Crystal record: Ru5Pt3Al8 (Pm-3m)

Ru5Pt3Al8 was modelled from RuAl (Pm-3m) by replacing 37.5% of the Ru by Pt in an ordered pattern.

Structure relaxed by r2SCAN in the program VASP. Also run on that structure: the hybrid HSE06 (VASP). Relaxed separately: PBEsol (VASP) and the machine-learned potential PET-OMat-S.

Computing times, on virtual CPUs of a shared Intel Xeon server
Method | k-points | One run
r2SCAN (VASP) | 5×5×5 | 3.2 min on 1 CPU
PBEsol (VASP) | 5×5×5 | 78 s on 1 CPU
v2-sregTM (VASP) | 5×5×5 | 2 min on 1 CPU
LAK (VASP) | 5×5×5 | 3 min on 1 CPU
HSE06 (VASP) | 6×6×6 | 34 min on 16 CPUs
PET-OMat-S | n/a | under 1 s on 1 CPU
One run is the wall time to compute the 16-atom cell from scratch, at fixed geometry with those k-points, plus any analysis of its bands, orbitals and charges, which differs between methods. HSE06 (VASP) takes its exact exchange from every second k-point along each axis.

Optical values are for the mean permittivity over polarisations, from direct transitions, broadened by 0.1 eV or more, and lack excitons, local fields and phonons. They have a k-mesh of their own (8×8×8), which can leave them a few per cent off. Free electrons have Gaussian fillings of 0.2 eV here, and an assumed damping of 0.1 eV. In tests on known metals, the reflectance of orange or red light was typically 5 points off, but up to 30 in coloured ones such as copper and gold. In tests on known crystals, the index and extinction at 193 nm were typically 0.1 off, and at times 0.6. HSE06 tends to make a metal's bands too wide and its moments too large, so a GGA is often nearer to measurement. The density of states is a broadened average over interpolated bands, and can be 20% or more from the value at the Fermi level itself.

The crystal is cubic (Pm-3m). Its primitive cell in POSCAR format:
Ru5Pt3Al8
1.0
5.9923 0 0
0 5.9923 0
0 0 5.9923
Al Pt Ru
8 3 5
Direct
0.2561 0.2561 0.2439
0.2561 0.2561 0.7561
0.2561 0.7439 0.2439
0.2561 0.7439 0.7561
0.7439 0.2561 0.2439
0.7439 0.2561 0.7561
0.7439 0.7439 0.2439
0.7439 0.7439 0.7561
0 0 0
0 0.5 0.5
0.5 0 0.5
0 0 0.5
0 0.5 0
0.5 0 0
0.5 0.5 0
0.5 0.5 0.5

Property | r2SCAN | HSE06 | PBEsol | PET-OMat-S
Formation energy (eV/atom) | −0.977 | n/a | −0.880 | −0.869
Volume per atom (Å³) | 13.45 | n/a | 13.37 | 13.74
Reflectance at 589 nm (%) | 47.0 | n/a | 48.5 | n/a
Refractive index at 589 nm | 2.94 | n/a | 2.77 | n/a
Extinction coefficient at 193 nm | 1.43 | n/a | 1.46 | n/a
Bulk modulus (GPa) | n/a | n/a | 220 | 196
Density of states within 0.4 eV of E_F (states/eV per atom) | 0.22 | 0.13 | 0.25 | n/a
Shear modulus (GPa) | n/a | n/a | 122 | 116

It has no band gap in r2SCAN, and the states at the Fermi level are mainly Ru d. It has none in HSE06 either.

At 0 K, PET-OMat-S finds no imaginary vibration at the zone centre. Its r2SCAN energy of mixing from RuAl and PtAl in the Pm-3m structure is −146 meV/atom.